Relaxed structures: Ga2S3

In Ga2S3, one Ga atom in 24 (site 1 of 2) was replaced by Li, Mn or Sb. All runs used one cell of 60 atoms, in which the atoms and the lattice relaxed.

Ga2S3 (Cc), relaxed in HISS:
{"group": "Cc", "cell": {"a": 11.219, "b": 6.442, "c": 7.037, "beta": 121.24}, "sites": [["Ga", "4a", 0.1581, 0.403, 0.4892], ["Ga", "4a", 0.4993, 0.4334, 0.4993], ["S", "4a", 0.0316, 0.4113, 0.1074], ["S", "4a", 0.2002, 0.0905, 0.6322], ["S", "4a", 0.363, 0.4165, 0.117]]}

Li substituting for Ga (site 1 of 2) in Ga2S3 (Cc), 1 in 24, spin-polarized, relaxed in r2SCAN:
60
Lattice="-11.2983 0.006 -0.1282 -2.0268 9.6244 -6.0095 -2.0163 -9.6754 -6.0948" pbc="T T T"
S -9.767 -0.407 -11.473
S -13.53 -0.598 -11.443
S -6.033 -0.54 -11.397
Ga -11.523 -3.679 -9.315
Ga -9.666 -0.655 -9.254
Ga -4.023 -3.883 -9.155
Ga -11.521 2.695 -9.168
Ga -5.873 -0.487 -9.092
Ga -4.006 2.532 -9.113
S -11.544 -5.91 -8.521
S -13.477 -2.697 -8.511
S -9.69 -2.736 -8.486
S -11.572 0.484 -8.462
S -13.467 3.73 -8.474
S -4.045 -5.957 -8.363
S -5.912 -2.718 -8.445
S -7.826 0.531 -8.418
S -9.69 3.677 -8.427
S -5.906 3.66 -8.425
S -4.026 0.461 -8.315
Ga -7.686 -5.951 -6.169
Ga -11.457 -5.79 -6.227
Ga -11.504 0.612 -6.164
Ga -2.018 -9.234 -6.074
Ga -5.886 -8.958 -6.085
Ga -2.033 -2.809 -6.08
Ga -5.851 -2.607 -6.127
Ga -7.681 0.469 -6.115
Ga -5.764 3.832 -6.121
Ga -11.435 6.987 -6.136
Li -7.718 6.979 -6.116
Ga -2.025 3.653 -6.02
S -9.628 -6.998 -5.483
S -7.784 -3.735 -5.515
S -5.669 5.939 -5.488
S -2.038 -7.001 -5.413
S -5.785 -6.826 -5.441
S -3.998 -3.808 -5.42
S -9.635 -0.557 -5.431
S -5.853 -0.522 -5.351
S -3.955 2.563 -5.374
S -11.498 2.675 -5.368
S -7.692 2.701 -5.431
S -9.675 5.794 -5.445
S -2.109 5.882 -5.363
S -11.55 -3.769 -5.345
S -2.067 -0.604 -5.307
Ga -7.63 -3.856 -3.187
Ga -3.986 -3.719 -3.094
Ga -9.502 -0.508 -3.112
Ga -7.673 2.568 -3.122
Ga -3.842 2.72 -3.066
Ga -2.047 -0.706 -2.984
S -9.551 -2.722 -2.454
S -5.86 -2.676 -2.497
S -11.475 0.492 -2.422
S -5.805 3.753 -2.407
S -7.688 0.498 -2.331
S -3.896 0.528 -2.327
S -2.178 -2.779 -2.15

Li substituting for Ga (site 1 of 2) in Ga2S3 (Cc), 1 in 24, spin-polarized, relaxed in PBEsol:
60
Lattice="-11.1733 0.0098 -0.1329 -2.0108 9.5141 -5.9525 -1.9937 -9.5723 -6.0516" pbc="T T T"
S -9.715 -0.394 -11.379
S -13.334 -0.569 -11.336
S -5.97 -0.59 -11.319
Ga -11.394 -3.649 -9.241
Ga -9.566 -0.653 -9.16
Ga -3.982 -3.846 -9.071
Ga -11.399 2.65 -9.089
Ga -5.81 -0.497 -9.011
Ga -3.964 2.491 -9.03
S -11.462 -5.866 -8.451
S -7.728 -5.804 -8.456
S -13.332 -2.611 -8.465
S -9.557 -2.733 -8.385
S -5.905 -2.727 -8.386
S -11.5 0.444 -8.389
S -7.745 0.579 -8.373
S -5.911 3.552 -8.377
S -13.325 3.739 -8.421
S -3.953 -5.932 -8.303
S -9.555 3.608 -8.342
S -3.945 0.42 -8.235
Ga -13.153 -9.121 -6.154
Ga -11.325 -5.722 -6.162
Ga -7.6 -5.886 -6.121
Ga -5.804 -2.577 -6.07
Ga -7.589 0.49 -6.068
Ga -11.379 0.605 -6.096
Ga -5.693 3.815 -6.083
Ga -11.294 6.914 -6.073
Li -7.614 6.9 -6.064
Ga -5.824 -8.862 -6.025
Ga -2.023 -2.771 -6.033
Ga -2.002 3.62 -5.961
S -5.493 5.954 -5.607
S -9.524 -6.984 -5.461
S -7.759 -3.675 -5.477
S -2.06 -6.899 -5.38
S -5.679 -6.727 -5.406
S -3.967 -3.825 -5.402
S -9.521 -0.594 -5.405
S -7.646 2.723 -5.395
S -9.547 5.681 -5.415
S -11.411 -3.698 -5.263
S -5.753 -0.49 -5.306
S -3.918 2.49 -5.348
S -11.329 2.676 -5.316
S -2.113 5.847 -5.318
S -2.096 -0.579 -5.246
Ga -7.561 -3.813 -3.158
Ga -3.975 -3.724 -3.077
Ga -9.387 -0.499 -3.088
Ga -7.583 2.55 -3.091
Ga -3.798 2.676 -3.039
Ga -2.031 -0.713 -2.927
S -5.804 -2.593 -2.501
S -9.493 -2.71 -2.438
S -11.353 0.53 -2.418
S -7.564 0.482 -2.297
S -3.908 0.483 -2.304
S -2.142 -2.821 -2.099

Mn substituting for Ga (site 1 of 2) in Ga2S3 (Cc), 1 in 24, spin-polarized, relaxed in r2SCAN:
60
Lattice="-11.2949 0.007 -0.0494 -1.9849 9.6597 -6.0223 -1.9727 -9.694 -6.0813" pbc="T T T"
S -5.944 -0.551 -11.393
S -9.649 -0.528 -11.45
S -13.471 -0.609 -11.343
Ga -3.97 -3.873 -9.163
Ga -11.476 -3.664 -9.158
Ga -9.608 -0.629 -9.177
Ga -5.798 -0.442 -9.083
Ga -3.938 2.557 -9.134
Ga -11.441 2.764 -9.112
S -11.483 -5.903 -8.478
S -5.851 -2.683 -8.451
S -7.755 -5.909 -8.447
S -13.433 -2.672 -8.427
S -9.649 -2.693 -8.376
S -11.501 0.534 -8.444
S -7.766 0.548 -8.379
S -5.831 3.727 -8.433
S -13.408 3.761 -8.408
S -3.993 -5.903 -8.311
S -3.999 0.534 -8.264
S -9.659 3.771 -8.307
Ga -11.426 -5.821 -6.169
Ga -1.974 -9.263 -6.072
Ga -5.82 -9.018 -6.105
Ga -7.628 -6.006 -6.11
Ga -1.994 -2.81 -6.067
Ga -5.81 -2.606 -6.136
Ga -7.625 0.434 -6.07
Ga -11.446 0.625 -6.136
Ga -13.264 3.648 -6.085
Ga -5.732 3.794 -6.13
Ga -11.461 7.06 -6.132
Mn -7.64 6.827 -6.031
S -7.711 -3.774 -5.468
S -9.591 -7.013 -5.411
S -2.01 -7.024 -5.422
S -3.968 -3.806 -5.387
S -9.598 -0.552 -5.378
S -2.026 -0.585 -5.369
S -7.652 2.685 -5.418
S -9.673 5.849 -5.365
S -5.701 5.896 -5.38
S -2.067 5.879 -5.395
S -5.801 -6.953 -5.33
S -11.502 -3.796 -5.294
S -5.845 -0.585 -5.254
S -3.919 2.597 -5.347
S -11.474 2.65 -5.273
Ga -7.638 -3.862 -3.151
Ga -3.87 -3.693 -3.077
Ga -9.468 -0.437 -3.06
Ga -7.633 2.597 -3.1
Ga -2.002 -0.654 -3.05
Ga -3.804 2.772 -3.029
S -9.52 -2.672 -2.427
S -5.811 -2.712 -2.371
S -11.449 0.538 -2.357
S -3.869 0.549 -2.352
S -2.073 -2.712 -2.218
S -7.68 0.568 -2.248

Mn substituting for Ga (site 1 of 2) in Ga2S3 (Cc), 1 in 24, spin-polarized, relaxed in PBEsol:
60
Lattice="-11.1698 0.006 -0.0303 -1.9522 9.5486 -5.9659 -1.9415 -9.585 -6.0281" pbc="T T T"
S -9.554 -0.581 -11.343
S -5.854 -0.616 -11.309
S -13.263 -0.57 -11.216
Ga -3.911 -3.826 -9.071
Ga -11.328 -3.626 -9.056
Ga -9.481 -0.632 -9.066
Ga -5.716 -0.444 -9.001
Ga -3.881 2.531 -9.044
Ga -11.301 2.726 -9.02
S -7.655 -5.777 -8.377
S -5.824 -2.681 -8.378
S -13.271 -2.584 -8.354
S -11.403 0.499 -8.369
S -5.801 3.66 -8.369
S -7.662 0.595 -8.309
S -13.247 3.776 -8.333
S -3.902 -5.854 -8.209
S -9.504 -2.684 -8.236
S -3.905 0.506 -8.169
S -9.507 3.701 -8.193
Ga -5.751 -8.953 -6.053
Ga -11.293 -5.762 -6.102
Ga -5.73 -2.586 -6.07
Ga -11.304 0.618 -6.067
Ga -5.669 3.775 -6.072
Ga -11.333 6.99 -6.062
Ga -1.945 -9.147 -6.026
Ga -7.536 -5.945 -6.044
Ga -1.956 -2.771 -6.012
Ga -7.521 0.433 -5.999
Ga -13.108 3.612 -6.014
Mn -7.539 6.714 -5.933
S -9.481 -7.001 -5.372
S -2.032 -6.915 -5.385
S -7.651 -3.717 -5.401
S -7.603 2.68 -5.371
S -2.077 5.84 -5.352
S -5.611 5.888 -5.353
S -5.707 -6.893 -5.256
S -3.911 -3.816 -5.341
S -9.48 -0.6 -5.333
S -2.042 -0.543 -5.346
S -3.876 2.534 -5.309
S -9.533 5.766 -5.334
S -11.324 -3.739 -5.219
S -5.742 -0.578 -5.153
S -11.3 2.645 -5.195
Ga -7.547 -3.819 -3.09
Ga -7.539 2.577 -3.06
Ga -3.79 -3.648 -3.03
Ga -1.965 -0.635 -3.033
Ga -9.352 -0.425 -3.019
Ga -3.759 2.74 -2.992
S -9.456 -2.66 -2.404
S -9.453 3.72 -2.381
S -5.727 -2.672 -2.259
S -3.87 0.513 -2.346
S -11.314 0.603 -2.343
S -1.971 -2.689 -2.204
S -7.546 0.547 -2.2

Mn substituting for Ga (site 1 of 2) in Ga2S3 (Cc), 1 in 24, spin-polarized, relaxed in HSE06:
60
Lattice="-11.3809 0.0124 -0.0806 -2.0212 9.6962 -6.0249 -1.9997 -9.7503 -6.1187" pbc="T T T"
S -9.753 -0.448 -11.493
S -13.617 -0.658 -11.398
S -6.026 -0.527 -11.417
Ga -4.017 -3.904 -9.202
Ga -11.595 -3.693 -9.235
Ga -9.708 -0.628 -9.225
Ga -3.982 2.543 -9.168
Ga -5.869 -0.452 -9.102
Ga -11.559 2.759 -9.15
S -11.56 -5.93 -8.524
S -13.551 -2.712 -8.478
S -9.721 -2.736 -8.536
S -5.895 -2.701 -8.491
S -11.6 0.523 -8.465
S -5.896 3.697 -8.483
S -4.056 -5.94 -8.361
S -7.852 0.531 -8.417
S -13.536 3.742 -8.448
S -9.782 3.78 -8.354
S -4.06 0.521 -8.296
Ga -13.368 -9.322 -6.171
Ga -7.701 -6.029 -6.154
Ga -11.512 -5.855 -6.217
Ga -5.884 -2.616 -6.17
Ga -11.559 0.609 -6.153
Ga -5.768 3.806 -6.184
Ga -11.543 7.062 -6.156
Ga -5.863 -9.018 -6.126
Ga -2.034 -2.857 -6.089
Ga -7.698 0.451 -6.108
Ga -13.38 3.652 -6.121
Mn -7.739 6.957 -6.061
S -5.635 5.984 -5.608
S -2 -7.087 -5.454
S -9.669 -7.032 -5.451
S -7.787 -3.794 -5.523
S -5.849 -6.942 -5.387
S -4.026 -3.822 -5.431
S -9.678 -0.53 -5.41
S -3.966 2.62 -5.361
S -7.689 2.717 -5.442
S -9.767 5.849 -5.386
S -2.073 5.882 -5.399
S -11.633 -3.833 -5.33
S -5.913 -0.576 -5.32
S -2.032 -0.646 -5.328
S -11.606 2.635 -5.296
Ga -7.713 -3.886 -3.2
Ga -3.985 -3.76 -3.125
Ga -9.55 -0.454 -3.089
Ga -7.697 2.61 -3.119
Ga -2.047 -0.692 -3.001
Ga -3.84 2.786 -3.038
S -9.585 -2.687 -2.455
S -5.889 -2.731 -2.468
S -11.553 0.478 -2.37
S -5.831 3.775 -2.377
S -7.776 0.577 -2.273
S -3.887 0.56 -2.34
S -2.212 -2.783 -2.151

Mn substituting for Ga (site 1 of 2) in Ga2S3 (Cc), 1 in 24, spin-polarized, relaxed in HISS:
60
Lattice="-11.2728 0.01 -0.055 -1.9867 9.6284 -5.9886 -1.9693 -9.6798 -6.0767" pbc="T T T"
S -9.642 -0.412 -11.401
S -13.46 -0.655 -11.311
S -5.943 -0.514 -11.333
Ga -11.472 -3.675 -9.159
Ga -9.603 -0.613 -9.151
Ga -3.962 -3.87 -9.14
Ga -3.927 2.533 -9.106
Ga -11.429 2.733 -9.077
Ga -5.793 -0.448 -9.036
S -9.594 -2.721 -8.502
S -11.435 -5.891 -8.445
S -13.401 -2.696 -8.397
S -5.817 -2.676 -8.423
S -11.475 0.518 -8.388
S -13.384 3.715 -8.371
S -5.815 3.685 -8.41
S -3.99 -5.896 -8.313
S -7.758 0.524 -8.345
S -9.66 3.749 -8.299
S -3.996 0.524 -8.243
Ga -11.396 -5.816 -6.156
Ga -13.232 -9.25 -6.108
Ga -5.794 -8.945 -6.079
Ga -7.615 -5.975 -6.103
Ga -5.815 -2.601 -6.118
Ga -7.618 0.441 -6.055
Ga -11.445 0.6 -6.093
Ga -13.236 3.632 -6.062
Ga -5.706 3.736 -6.132
Ga -11.433 7.006 -6.099
Ga -1.999 -2.827 -6.05
Mn -7.664 6.932 -6.01
S -7.704 -3.763 -5.472
S -5.579 5.895 -5.484
S -9.563 -6.975 -5.398
S -1.972 -7.034 -5.41
S -3.969 -3.793 -5.389
S -9.578 -0.529 -5.355
S -7.612 2.686 -5.389
S -2.051 5.841 -5.362
S -5.773 -6.882 -5.349
S -11.495 -3.802 -5.292
S -5.837 -0.571 -5.285
S -2.004 -0.637 -5.293
S -11.475 2.616 -5.251
S -3.905 2.593 -5.32
S -9.68 5.796 -5.333
Ga -7.639 -3.859 -3.164
Ga -3.926 -3.72 -3.103
Ga -9.456 -0.46 -3.05
Ga -7.624 2.588 -3.081
Ga -2.023 -0.689 -2.984
Ga -3.793 2.759 -3.013
S -5.825 -2.716 -2.45
S -9.494 -2.672 -2.416
S -5.768 3.744 -2.354
S -11.436 0.472 -2.33
S -7.689 0.564 -2.254
S -3.842 0.561 -2.314
S -2.191 -2.741 -2.123

Sb substituting for Ga (site 1 of 2) in Ga2S3 (Cc), 1 in 24, relaxed in r2SCAN:
60
Lattice="-11.3144 -0.0701 -0.0076 -1.8996 9.7553 -6.0163 -2.0198 -9.833 -6.1015" pbc="T T T"
S -5.855 -0.552 -11.373
S -9.545 -0.123 -11.423
S -13.393 -0.874 -11.336
Ga -11.67 -3.897 -9.163
Ga -4.034 -3.945 -9.2
Ga -9.616 -0.498 -9.203
Ga -5.751 -0.479 -9.055
Ga -3.887 2.531 -9.134
Ga -11.419 2.752 -9.059
S -9.714 -2.759 -8.898
S -5.771 3.72 -8.46
S -11.498 -6.096 -8.429
S -7.795 -6.092 -8.412
S -4.011 -5.979 -8.372
S -13.516 -2.809 -8.395
S -5.872 -2.723 -8.446
S -11.522 0.505 -8.402
S -13.404 3.707 -8.364
S -7.729 0.494 -8.32
S -3.951 0.509 -8.252
S -9.603 3.732 -8.305
Ga -5.728 3.703 -6.155
Ga -13.24 -9.512 -6.088
Ga -5.693 -8.959 -6.079
Ga -7.616 -6.111 -6.079
Ga -11.441 -5.973 -6.132
Ga -2.012 -2.855 -6.06
Ga -5.81 -2.695 -6.116
Ga -11.477 0.53 -6.083
Ga -11.478 6.925 -6.114
Ga -7.614 0.351 -6.013
Ga -1.974 3.65 -6.024
Sb -7.687 6.937 -5.657
S -7.728 -3.862 -5.48
S -1.956 -7.186 -5.432
S -9.591 -7.114 -5.363
S -5.678 -6.877 -5.366
S -11.464 -3.894 -5.393
S -3.95 -3.881 -5.387
S -9.603 -0.644 -5.363
S -2.022 -0.622 -5.382
S -7.633 2.598 -5.384
S -2.118 5.909 -5.422
S -3.896 2.553 -5.346
S -9.909 5.453 -5.292
S -5.607 5.729 -5.293
S -5.825 -0.67 -5.234
S -11.515 2.545 -5.214
Ga -7.64 -3.988 -3.154
Ga -3.856 -3.762 -3.057
Ga -1.996 -0.682 -3.055
Ga -7.602 2.529 -3.059
Ga -9.466 -0.552 -3.029
Ga -3.777 2.8 -3.033
S -9.529 -2.801 -2.423
S -5.821 -2.841 -2.388
S -2.067 -2.734 -2.254
S -11.437 0.415 -2.304
S -3.794 0.6 -2.299
S -7.697 0.493 -2.212

Sb substituting for Ga (site 1 of 2) in Ga2S3 (Cc), 1 in 24, relaxed in PBEsol:
60
Lattice="-11.1914 -0.0593 0.0036 -1.8817 9.6543 -5.9736 -1.9833 -9.7186 -6.0435" pbc="T T T"
S -5.784 -0.593 -11.295
S -9.482 -0.124 -11.345
S -13.198 -0.817 -11.219
Ga -3.978 -3.885 -9.115
Ga -11.539 -3.843 -9.073
Ga -9.511 -0.485 -9.111
Ga -3.842 2.522 -9.053
Ga -5.682 -0.468 -8.976
Ga -11.286 2.736 -8.972
S -9.557 -2.745 -8.795
S -5.848 -2.705 -8.374
S -5.756 3.667 -8.396
S -7.695 -5.952 -8.347
S -3.917 -5.919 -8.28
S -13.362 -2.698 -8.324
S -11.439 0.491 -8.335
S -7.64 0.561 -8.267
S -13.253 3.742 -8.302
S -3.868 0.498 -8.169
S -9.457 3.694 -8.208
Ga -11.305 -5.896 -6.059
Ga -5.647 3.669 -6.093
Ga -11.348 6.868 -6.055
Ga -13.081 -9.383 -6.021
Ga -5.623 -8.874 -6.024
Ga -7.523 -6.037 -6.014
Ga -1.985 -2.817 -6.002
Ga -5.737 -2.658 -6.05
Ga -7.525 0.369 -5.959
Ga -11.35 0.537 -6.019
Ga -1.946 3.625 -5.973
Sb -7.567 6.855 -5.583
S -1.977 -7.074 -5.391
S -7.674 -3.794 -5.421
S -2.135 5.879 -5.388
S -9.478 -7.088 -5.319
S -5.579 -6.795 -5.295
S -3.904 -3.89 -5.345
S -11.286 -3.809 -5.338
S -9.494 -0.673 -5.329
S -2.047 -0.584 -5.347
S -3.839 2.465 -5.318
S -7.588 2.615 -5.344
S -9.804 5.369 -5.258
S -5.723 -0.63 -5.17
S -11.341 2.558 -5.156
S -5.437 5.691 -5.242
Ga -7.545 -3.92 -3.099
Ga -3.808 -3.716 -3.015
Ga -1.967 -0.666 -3.026
Ga -9.359 -0.537 -2.995
Ga -7.519 2.519 -3.024
Ga -3.734 2.772 -3.01
S -9.47 -2.782 -2.403
S -5.747 -2.727 -2.357
S -11.31 0.486 -2.294
S -3.801 0.569 -2.289
S -9.428 3.673 -2.31
S -1.987 -2.723 -2.23
S -7.568 0.478 -2.181

Sb substituting for Ga (site 1 of 2) in Ga2S3 (Cc), 1 in 24, relaxed in HSE06:
60
Lattice="-11.3797 -0.0769 -0.0199 -1.9115 9.8151 -6.0263 -2.0437 -9.9002 -6.1193" pbc="T T T"
S -9.596 -0.119 -11.456
S -13.504 -0.913 -11.373
S -5.9 -0.534 -11.393
Ga -4.066 -3.977 -9.227
Ga -11.745 -3.932 -9.196
Ga -9.677 -0.497 -9.242
Ga -3.915 2.539 -9.154
Ga -5.791 -0.482 -9.075
Ga -11.495 2.762 -9.087
S -9.794 -2.772 -8.977
S -11.552 -6.13 -8.46
S -5.89 -2.732 -8.469
S -5.791 3.747 -8.485
S -7.855 -6.162 -8.437
S -4.06 -6.014 -8.402
S -13.601 -2.859 -8.427
S -11.576 0.511 -8.423
S -13.489 3.698 -8.39
S -7.781 0.464 -8.335
S -3.998 0.518 -8.264
S -9.683 3.754 -8.334
Ga -11.513 -6.023 -6.158
Ga -5.78 3.72 -6.179
Ga -13.328 -9.59 -6.116
Ga -5.736 -9.007 -6.092
Ga -7.668 -6.159 -6.101
Ga -2.032 -2.88 -6.074
Ga -5.852 -2.721 -6.136
Ga -11.546 0.529 -6.102
Ga -11.545 6.954 -6.143
Ga -7.666 0.335 -6.026
Ga -1.994 3.665 -6.035
Sb -7.764 6.983 -5.673
S -7.766 -3.903 -5.507
S -1.948 -7.253 -5.445
S -9.651 -7.15 -5.384
S -5.719 -6.914 -5.402
S -11.552 -3.94 -5.42
S -3.98 -3.891 -5.402
S -9.666 -0.638 -5.374
S -2.017 -0.64 -5.391
S -7.668 2.587 -5.401
S -3.931 2.596 -5.355
S -2.111 5.929 -5.434
S -9.949 5.496 -5.316
S -5.713 5.748 -5.305
S -5.883 -0.698 -5.246
S -11.603 2.548 -5.234
Ga -7.689 -4.026 -3.18
Ga -3.889 -3.787 -3.069
Ga -2.014 -0.69 -3.059
Ga -7.645 2.536 -3.074
Ga -9.525 -0.561 -3.039
Ga -3.801 2.821 -3.038
S -5.866 -2.902 -2.394
S -9.567 -2.817 -2.44
S -2.107 -2.746 -2.26
S -11.507 0.385 -2.315
S -3.793 0.619 -2.301
S -7.762 0.5 -2.222

Sb substituting for Ga (site 1 of 2) in Ga2S3 (Cc), 1 in 24, relaxed in HISS:
60
Lattice="-11.2617 -0.0834 -0.0001 -1.8752 9.7471 -5.9817 -2.018 -9.8379 -6.0802" pbc="T T T"
S -9.483 -0.084 -11.355
S -13.33 -0.926 -11.286
S -5.813 -0.532 -11.304
Ga -4.013 -3.955 -9.16
Ga -9.566 -0.499 -9.171
Ga -11.596 -3.915 -9.12
Ga -3.86 2.514 -9.086
Ga -5.712 -0.491 -9.005
Ga -11.359 2.724 -9.009
S -9.674 -2.753 -8.9
S -11.422 -6.092 -8.384
S -7.762 -6.132 -8.371
S -3.996 -5.982 -8.353
S -13.441 -2.857 -8.355
S -5.816 -2.722 -8.402
S -5.718 3.712 -8.419
S -7.682 0.446 -8.262
S -11.445 0.498 -8.344
S -13.332 3.659 -8.31
S -9.56 3.715 -8.27
S -3.93 0.505 -8.208
Ga -13.179 -9.535 -6.055
Ga -7.579 -6.117 -6.053
Ga -11.394 -5.991 -6.1
Ga -5.786 -2.712 -6.087
Ga -5.727 3.683 -6.132
Ga -11.415 6.891 -6.085
Ga -5.672 -8.945 -6.036
Ga -2.001 -2.853 -6.038
Ga -7.576 0.327 -5.973
Ga -11.423 0.511 -6.043
Ga -1.963 3.642 -5.995
Sb -7.696 6.941 -5.649
S -7.682 -3.882 -5.457
S -1.92 -7.213 -5.403
S -5.636 -6.858 -5.373
S -11.426 -3.924 -5.363
S -3.925 -3.865 -5.362
S -2.075 5.884 -5.389
S -9.543 -7.097 -5.333
S -9.556 -0.64 -5.32
S -1.991 -0.639 -5.347
S -7.586 2.556 -5.346
S -3.884 2.588 -5.311
S -9.819 5.447 -5.269
S -5.675 5.705 -5.278
S -5.804 -0.702 -5.206
S -11.47 2.517 -5.184
Ga -7.618 -4.011 -3.151
Ga -3.837 -3.779 -3.048
Ga -1.995 -0.686 -3.033
Ga -9.419 -0.569 -3.006
Ga -7.566 2.515 -3.037
Ga -3.753 2.794 -3.012
S -5.802 -2.903 -2.372
S -9.467 -2.806 -2.406
S -11.381 0.366 -2.275
S -3.748 0.616 -2.27
S -2.077 -2.731 -2.243
S -7.671 0.49 -2.197
